Relaxed structures: MnNiAlSn

In MnNiAlSn, every Ni atom was replaced by Co or Pt. Each began in the structure of MnNiAlSn, and the atoms and the lattice relaxed within its symmetry.

MnPtAlSn (F-43m), held on the lattice of MnNiAlSn, spin-polarized, relaxed in PBE (GPAW):
{"group": "F-43m", "cell": {"a": 6.305}, "sites": [["Al", "4c", 0.25, 0.25, 0.25], ["Mn", "4a", 0, 0, 0], ["Pt", "4d", 0.25, 0.25, 0.75], ["Sn", "4b", 0, 0, 0.5]]}
